Relaxed structures: Mg3Hg2ZnTe6

In Mg3Hg2ZnTe6, every Te atom was replaced by S or Se. Each began in the structure of Mg3Hg2ZnTe6, and the atoms and the lattice relaxed within its symmetry.

Mg3Hg2ZnTe6 (P3m1), relaxed in r2SCAN (our DFT code):
{"group": "P3m1", "cell": {"a": 4.557, "c": 22.338}, "sites": [["Hg", "1a", 0, 0, 0.5025], ["Hg", "1c", "2/3", "1/3", 0.3306], ["Mg", "1b", "1/3", "2/3", 0.1592], ["Mg", "1b", "1/3", "2/3", 0.6707], ["Mg", "1c", "2/3", "1/3", 0.8383], ["Te", "1a", 0, 0, 0.1181], ["Te", "1a", 0, 0, 0.6298], ["Te", "1b", "1/3", "2/3", 0.2846], ["Te", "1b", "1/3", "2/3", 0.7963], ["Te", "1c", "2/3", "1/3", 0.457], ["Te", "1c", "2/3", "1/3", 0.9639], ["Zn", "1a", 0, 0, 0.9991]]}

Mg3Hg2ZnTe6 (P3m1), relaxed in PBEsol (our DFT code):
{"group": "P3m1", "cell": {"a": 4.527, "c": 22.192}, "sites": [["Hg", "1a", 0, 0, 0.5017], ["Hg", "1c", "2/3", "1/3", 0.3307], ["Mg", "1b", "1/3", "2/3", 0.1597], ["Mg", "1b", "1/3", "2/3", 0.6703], ["Mg", "1c", "2/3", "1/3", 0.8387], ["Te", "1a", 0, 0, 0.118], ["Te", "1a", 0, 0, 0.6287], ["Te", "1b", "1/3", "2/3", 0.2855], ["Te", "1b", "1/3", "2/3", 0.7961], ["Te", "1c", "2/3", "1/3", 0.4568], ["Te", "1c", "2/3", "1/3", 0.9647], ["Zn", "1a", 0, 0, 0.9991]]}

Mg3Hg2ZnTe6 (P3m1), relaxed in vdW-DF2 (VASP):
{"group": "P3m1", "cell": {"a": 4.708, "c": 23.089}, "sites": [["Hg", "1a", 0, 0, 0.5063], ["Hg", "1c", "2/3", "1/3", 0.3292], ["Mg", "1b", "1/3", "2/3", 0.1563], ["Mg", "1b", "1/3", "2/3", 0.6737], ["Mg", "1c", "2/3", "1/3", 0.8375], ["Te", "1a", 0, 0, 0.1178], ["Te", "1a", 0, 0, 0.6353], ["Te", "1b", "1/3", "2/3", 0.2803], ["Te", "1b", "1/3", "2/3", 0.7976], ["Te", "1c", "2/3", "1/3", 0.457], ["Te", "1c", "2/3", "1/3", 0.9612], ["Zn", "1a", 0, 0, 0.9979]]}

Mg3Hg2ZnTe6 (P3m1), relaxed in LDA (SIESTA):
{"group": "P3m1", "cell": {"a": 4.522, "c": 22.108}, "sites": [["Hg", "1a", 0, 0, 0.5024], ["Hg", "1c", "2/3", "1/3", 0.33], ["Mg", "1b", "1/3", "2/3", 0.1592], ["Mg", "1b", "1/3", "2/3", 0.6706], ["Mg", "1c", "2/3", "1/3", 0.8387], ["Te", "1a", 0, 0, 0.1183], ["Te", "1a", 0, 0, 0.6293], ["Te", "1b", "1/3", "2/3", 0.285], ["Te", "1b", "1/3", "2/3", 0.7964], ["Te", "1c", "2/3", "1/3", 0.4567], ["Te", "1c", "2/3", "1/3", 0.9645], ["Zn", "1a", 0, 0, 0.9989]]}

Mg3Hg2ZnS6 (P3m1), relaxed in r2SCAN (our DFT code):
{"group": "P3m1", "cell": {"a": 4.029, "c": 19.828}, "sites": [["Hg", "1a", 0, 0, 0.5078], ["Hg", "1c", "2/3", "1/3", 0.3288], ["Mg", "1b", "1/3", "2/3", 0.1545], ["Mg", "1b", "1/3", "2/3", 0.6749], ["Mg", "1c", "2/3", "1/3", 0.839], ["S", "1a", 0, 0, 0.1155], ["S", "1a", 0, 0, 0.6362], ["S", "1b", "1/3", "2/3", 0.2779], ["S", "1b", "1/3", "2/3", 0.7985], ["S", "1c", "2/3", "1/3", 0.4565], ["S", "1c", "2/3", "1/3", 0.9627], ["Zn", "1a", 0, 0, 0.9978]]}

Mg3Hg2ZnS6 (P3m1), relaxed in PBEsol (our DFT code):
{"group": "P3m1", "cell": {"a": 4.015, "c": 19.685}, "sites": [["Hg", "1a", 0, 0, 0.5066], ["Hg", "1c", "2/3", "1/3", 0.3288], ["Mg", "1b", "1/3", "2/3", 0.1552], ["Mg", "1b", "1/3", "2/3", 0.6739], ["Mg", "1c", "2/3", "1/3", 0.8391], ["S", "1a", 0, 0, 0.1158], ["S", "1a", 0, 0, 0.6349], ["S", "1b", "1/3", "2/3", 0.2794], ["S", "1b", "1/3", "2/3", 0.7983], ["S", "1c", "2/3", "1/3", 0.4565], ["S", "1c", "2/3", "1/3", 0.9636], ["Zn", "1a", 0, 0, 0.9979]]}

Mg3Hg2ZnSe6 (P3m1), relaxed in r2SCAN (our DFT code):
{"group": "P3m1", "cell": {"a": 4.227, "c": 20.749}, "sites": [["Hg", "1a", 0, 0, 0.5063], ["Hg", "1c", "2/3", "1/3", 0.3292], ["Mg", "1b", "1/3", "2/3", 0.1556], ["Mg", "1b", "1/3", "2/3", 0.6737], ["Mg", "1c", "2/3", "1/3", 0.8385], ["Se", "1a", 0, 0, 0.1164], ["Se", "1a", 0, 0, 0.6347], ["Se", "1b", "1/3", "2/3", 0.2798], ["Se", "1b", "1/3", "2/3", 0.798], ["Se", "1c", "2/3", "1/3", 0.4568], ["Se", "1c", "2/3", "1/3", 0.9629], ["Zn", "1a", 0, 0, 0.998]]}

Mg3Hg2ZnSe6 (P3m1), relaxed in PBEsol (our DFT code):
{"group": "P3m1", "cell": {"a": 4.212, "c": 20.621}, "sites": [["Hg", "1a", 0, 0, 0.5053], ["Hg", "1c", "2/3", "1/3", 0.3293], ["Mg", "1b", "1/3", "2/3", 0.1562], ["Mg", "1b", "1/3", "2/3", 0.6729], ["Mg", "1c", "2/3", "1/3", 0.8387], ["Se", "1a", 0, 0, 0.1166], ["Se", "1a", 0, 0, 0.6335], ["Se", "1b", "1/3", "2/3", 0.2812], ["Se", "1b", "1/3", "2/3", 0.7978], ["Se", "1c", "2/3", "1/3", 0.4568], ["Se", "1c", "2/3", "1/3", 0.9637], ["Zn", "1a", 0, 0, 0.9981]]}

Mg3Hg2ZnSe6 (P3m1), relaxed in vdW-DF2 (VASP):
{"group": "P3m1", "cell": {"a": 4.358, "c": 21.481}, "sites": [["Hg", "1a", 0, 0, 0.51], ["Hg", "1c", "2/3", "1/3", 0.328], ["Mg", "1b", "1/3", "2/3", 0.1528], ["Mg", "1b", "1/3", "2/3", 0.6768], ["Mg", "1c", "2/3", "1/3", 0.8379], ["Se", "1a", 0, 0, 0.116], ["Se", "1a", 0, 0, 0.6401], ["Se", "1b", "1/3", "2/3", 0.2751], ["Se", "1b", "1/3", "2/3", 0.7992], ["Se", "1c", "2/3", "1/3", 0.4568], ["Se", "1c", "2/3", "1/3", 0.9601], ["Zn", "1a", 0, 0, 0.9971]]}

Mg3Hg2ZnSe6 (P3m1), relaxed in LDA (SIESTA):
{"group": "P3m1", "cell": {"a": 4.208, "c": 20.612}, "sites": [["Hg", "1a", 0, 0, 0.5062], ["Hg", "1c", "2/3", "1/3", 0.329], ["Mg", "1b", "1/3", "2/3", 0.1558], ["Mg", "1b", "1/3", "2/3", 0.673], ["Mg", "1c", "2/3", "1/3", 0.8385], ["Se", "1a", 0, 0, 0.1168], ["Se", "1a", 0, 0, 0.6344], ["Se", "1b", "1/3", "2/3", 0.2804], ["Se", "1b", "1/3", "2/3", 0.7977], ["Se", "1c", "2/3", "1/3", 0.4569], ["Se", "1c", "2/3", "1/3", 0.9633], ["Zn", "1a", 0, 0, 0.9979]]}
